Relaxed structures: HfO2

The crystal structure of HfO2 was changed from fluorite to P42/nmc, P21/c or anatase. The composition was held, and the atoms and the lattice relaxed within each structure's symmetry.

HfO2 (P42/nmc), relaxed in PBE (GPAW):
{"group": "P4_2/nmc", "origin": 2, "cell": {"a": 3.605, "c": 5.229}, "sites": [["Hf", "2b", 0.25, 0.75, 0.75], ["O", "4d", 0.25, 0.25, 0.051]]}
